Relaxed structures: TiAl3

A uniaxial stress strained TiAl3 along [110]. Positive strain is tensile. The atoms and the rest of the lattice relaxed, so that the only stress is the imposed one.

TiAl3 (Pm-3m), relaxed in mBEEF (VASP):
{"group": "Pm-3m", "cell": {"a": 3.945}, "sites": [["Al", "3c", 0, 0.5, 0.5], ["Ti", "1a", 0, 0, 0]]}

TiAl3 (Pm-3m), relaxed in revTPSS (VASP):
{"group": "Pm-3m", "cell": {"a": 3.95}, "sites": [["Al", "3c", 0, 0.5, 0.5], ["Ti", "1a", 0, 0, 0]]}

TiAl3 (Pm-3m), -1% uniaxial strain along [110], relaxed in r2SCAN (VASP):
{"group": "Cmmm", "cell": {"a": 5.535, "b": 5.6, "c": 3.964}, "sites": [["Al", "2b", 0, 0.5, 0], ["Al", "4f", 0.25, 0.25, 0.5], ["Ti", "2a", 0, 0, 0]]}

TiAl3 (Pm-3m), -1% uniaxial strain along [110], relaxed in PBEsol (VASP):
{"group": "Cmmm", "cell": {"a": 5.529, "b": 5.593, "c": 3.96}, "sites": [["Al", "2b", 0, 0.5, 0], ["Al", "4f", 0.25, 0.25, 0.5], ["Ti", "2a", 0, 0, 0]]}

TiAl3 (Pm-3m), -1% uniaxial strain along [110], relaxed in LDA (GPAW):
{"group": "Cmmm", "cell": {"a": 5.478, "b": 5.541, "c": 3.924}, "sites": [["Al", "2b", 0, 0.5, 0], ["Al", "4f", 0.25, 0.25, 0.5], ["Ti", "2a", 0, 0, 0]]}

TiAl3 (Pm-3m), -1% uniaxial strain along [110], relaxed in mBEEF (VASP):
{"group": "Cmmm", "cell": {"a": 5.524, "b": 5.596, "c": 3.953}, "sites": [["Al", "2b", 0, 0.5, 0], ["Al", "4f", 0.25, 0.25, 0.5], ["Ti", "2a", 0, 0, 0]]}

TiAl3 (Pm-3m), -1% uniaxial strain along [110], relaxed in revTPSS (VASP):
{"group": "Cmmm", "cell": {"a": 5.531, "b": 5.593, "c": 3.962}, "sites": [["Al", "2b", 0, 0.5, 0], ["Al", "4f", 0.25, 0.25, 0.5], ["Ti", "2a", 0, 0, 0]]}

TiAl3 (Pm-3m), -1% uniaxial strain along [110], relaxed in HSE06 (VASP):
{"group": "Cmmm", "cell": {"a": 5.537, "b": 5.597, "c": 3.971}, "sites": [["Al", "2b", 0, 0.5, 0], ["Al", "4f", 0.25, 0.25, 0.5], ["Ti", "2a", 0, 0, 0]]}

TiAl3 (Pm-3m), -2% uniaxial strain along [110], relaxed in r2SCAN (VASP):
{"group": "Cmmm", "cell": {"a": 5.48, "b": 5.609, "c": 3.974}, "sites": [["Al", "2b", 0, 0.5, 0], ["Al", "4f", 0.25, 0.25, 0.5], ["Ti", "2a", 0, 0, 0]]}

TiAl3 (Pm-3m), -2% uniaxial strain along [110], relaxed in PBEsol (VASP):
{"group": "Cmmm", "cell": {"a": 5.473, "b": 5.601, "c": 3.971}, "sites": [["Al", "2b", 0, 0.5, 0], ["Al", "4f", 0.25, 0.25, 0.5], ["Ti", "2a", 0, 0, 0]]}

TiAl3 (Pm-3m), -2% uniaxial strain along [110], relaxed in LDA (GPAW):
{"group": "Cmmm", "cell": {"a": 5.423, "b": 5.55, "c": 3.935}, "sites": [["Al", "2b", 0, 0.5, 0], ["Al", "4f", 0.25, 0.25, 0.5], ["Ti", "2a", 0, 0, 0]]}

TiAl3 (Pm-3m), -2% uniaxial strain along [110], relaxed in mBEEF (VASP):
{"group": "Cmmm", "cell": {"a": 5.468, "b": 5.614, "c": 3.954}, "sites": [["Al", "2b", 0, 0.5, 0], ["Al", "4f", 0.25, 0.25, 0.5], ["Ti", "2a", 0, 0, 0]]}

TiAl3 (Pm-3m), -2% uniaxial strain along [110], relaxed in revTPSS (VASP):
{"group": "Cmmm", "cell": {"a": 5.475, "b": 5.6, "c": 3.973}, "sites": [["Al", "2b", 0, 0.5, 0], ["Al", "4f", 0.25, 0.25, 0.5], ["Ti", "2a", 0, 0, 0]]}

TiAl3 (Pm-3m), -2% uniaxial strain along [110], relaxed in HSE06 (VASP):
{"group": "Cmmm", "cell": {"a": 5.481, "b": 5.608, "c": 3.982}, "sites": [["Al", "2b", 0, 0.5, 0], ["Al", "4f", 0.25, 0.25, 0.5], ["Ti", "2a", 0, 0, 0]]}

TiAl3 (Pm-3m), -3% uniaxial strain along [110], relaxed in r2SCAN (VASP):
{"group": "Cmmm", "cell": {"a": 5.424, "b": 5.617, "c": 3.985}, "sites": [["Al", "2b", 0, 0.5, 0], ["Al", "4f", 0.25, 0.25, 0.5], ["Ti", "2a", 0, 0, 0]]}

TiAl3 (Pm-3m), -3% uniaxial strain along [110], relaxed in PBEsol (VASP):
{"group": "Cmmm", "cell": {"a": 5.417, "b": 5.609, "c": 3.982}, "sites": [["Al", "2b", 0, 0.5, 0], ["Al", "4f", 0.25, 0.25, 0.5], ["Ti", "2a", 0, 0, 0]]}

TiAl3 (Pm-3m), -3% uniaxial strain along [110], relaxed in LDA (GPAW):
{"group": "Cmmm", "cell": {"a": 5.368, "b": 5.558, "c": 3.946}, "sites": [["Al", "2b", 0, 0.5, 0], ["Al", "4f", 0.25, 0.25, 0.5], ["Ti", "2a", 0, 0, 0]]}

TiAl3 (Pm-3m), -3% uniaxial strain along [110], relaxed in mBEEF (VASP):
{"group": "Cmmm", "cell": {"a": 5.412, "b": 5.63, "c": 3.963}, "sites": [["Al", "2b", 0, 0.5, 0], ["Al", "4f", 0.25, 0.25, 0.5], ["Ti", "2a", 0, 0, 0]]}

TiAl3 (Pm-3m), -3% uniaxial strain along [110], relaxed in revTPSS (VASP):
{"group": "Cmmm", "cell": {"a": 5.419, "b": 5.607, "c": 3.985}, "sites": [["Al", "2b", 0, 0.5, 0], ["Al", "4f", 0.25, 0.25, 0.5], ["Ti", "2a", 0, 0, 0]]}

TiAl3 (Pm-3m), -3% uniaxial strain along [110], relaxed in HSE06 (VASP):
{"group": "Cmmm", "cell": {"a": 5.425, "b": 5.615, "c": 3.991}, "sites": [["Al", "2b", 0, 0.5, 0], ["Al", "4f", 0.25, 0.25, 0.5], ["Ti", "2a", 0, 0, 0]]}

TiAl3 (Pm-3m), -3% uniaxial strain along [110], other dimensions held, relaxed in r2SCAN (VASP):
{"group": "Cmmm", "cell": {"a": 5.424, "b": 5.591, "c": 3.954}, "sites": [["Al", "2b", 0, 0.5, 0], ["Al", "4f", 0.25, 0.25, 0.5], ["Ti", "2a", 0, 0, 0]]}

TiAl3 (Pm-3m), -3% uniaxial strain along [110], other dimensions held, relaxed in PBEsol (VASP):
{"group": "Cmmm", "cell": {"a": 5.417, "b": 5.585, "c": 3.949}, "sites": [["Al", "2b", 0, 0.5, 0], ["Al", "4f", 0.25, 0.25, 0.5], ["Ti", "2a", 0, 0, 0]]}

TiAl3 (Pm-3m), -3% uniaxial strain along [110], other dimensions held, relaxed in LDA (GPAW):
{"group": "Cmmm", "cell": {"a": 5.368, "b": 5.534, "c": 3.913}, "sites": [["Al", "2b", 0, 0.5, 0], ["Al", "4f", 0.25, 0.25, 0.5], ["Ti", "2a", 0, 0, 0]]}

TiAl3 (Pm-3m), -3% uniaxial strain along [110], other dimensions held, relaxed in mBEEF (VASP):
{"group": "Cmmm", "cell": {"a": 5.412, "b": 5.579, "c": 3.945}, "sites": [["Al", "2b", 0, 0.5, 0], ["Al", "4f", 0.25, 0.25, 0.5], ["Ti", "2a", 0, 0, 0]]}

TiAl3 (Pm-3m), -3% uniaxial strain along [110], other dimensions held, relaxed in revTPSS (VASP):
{"group": "Cmmm", "cell": {"a": 5.419, "b": 5.586, "c": 3.95}, "sites": [["Al", "2b", 0, 0.5, 0], ["Al", "4f", 0.25, 0.25, 0.5], ["Ti", "2a", 0, 0, 0]]}

TiAl3 (Pm-3m), -3% uniaxial strain along [110], other dimensions held, relaxed in HSE06 (VASP):
{"group": "Cmmm", "cell": {"a": 5.425, "b": 5.592, "c": 3.954}, "sites": [["Al", "2b", 0, 0.5, 0], ["Al", "4f", 0.25, 0.25, 0.5], ["Ti", "2a", 0, 0, 0]]}
